Relaxed structures: AuSbAsCl

In AuSbAsCl at 2 GPa, every Cl atom was replaced by Br or I. Each began in the structure of AuSbAsCl, and the atoms and the lattice relaxed at 2 GPa within its symmetry.

AuSbAsCl (P3m1), at 2 GPa, relaxed in PBE (VASP):
{"group": "P3m1", "cell": {"a": 3.737, "c": 22.67}, "sites": [["As", "1b", "1/3", "2/3", 0.2507], ["As", "1b", "1/3", "2/3", 0.7554], ["As", "1c", "2/3", "1/3", 0.9187], ["Au", "1a", 0, 0, 0.3225], ["Au", "1b", "1/3", "2/3", 0.984], ["Au", "1c", "2/3", "1/3", 0.6892], ["Cl", "1a", 0, 0, 0.0593], ["Cl", "1a", 0, 0, 0.6057], ["Cl", "1c", "2/3", "1/3", 0.3999], ["Sb", "1a", 0, 0, 0.8356], ["Sb", "1b", "1/3", "2/3", 0.5044], ["Sb", "1c", "2/3", "1/3", 0.1746]]}

AuSbAsBr (P3m1), at 2 GPa, relaxed in PBE (VASP):
{"group": "P3m1", "cell": {"a": 3.843, "c": 22.518}, "sites": [["As", "1b", "1/3", "2/3", 0.2472], ["As", "1b", "1/3", "2/3", 0.7584], ["As", "1c", "2/3", "1/3", 0.9165], ["Au", "1a", 0, 0, 0.3186], ["Au", "1b", "1/3", "2/3", 0.9802], ["Au", "1c", "2/3", "1/3", 0.6939], ["Br", "1a", 0, 0, 0.0605], ["Br", "1a", 0, 0, 0.6089], ["Br", "1c", "2/3", "1/3", 0.4001], ["Sb", "1a", 0, 0, 0.8364], ["Sb", "1b", "1/3", "2/3", 0.5045], ["Sb", "1c", "2/3", "1/3", 0.1749]]}

AuSbAsI (P3m1), at 2 GPa, relaxed in PBE (VASP) (doubtful):
{"group": "P3m1", "cell": {"a": 3.994, "c": 22.225}, "sites": [["As", "1b", "1/3", "2/3", 0.2455], ["As", "1b", "1/3", "2/3", 0.7598], ["As", "1c", "2/3", "1/3", 0.9152], ["Au", "1a", 0, 0, 0.314], ["Au", "1b", "1/3", "2/3", 0.9757], ["Au", "1c", "2/3", "1/3", 0.6991], ["I", "1a", 0, 0, 0.0632], ["I", "1a", 0, 0, 0.6097], ["I", "1c", "2/3", "1/3", 0.4009], ["Sb", "1a", 0, 0, 0.8371], ["Sb", "1b", "1/3", "2/3", 0.5048], ["Sb", "1c", "2/3", "1/3", 0.1751]]}
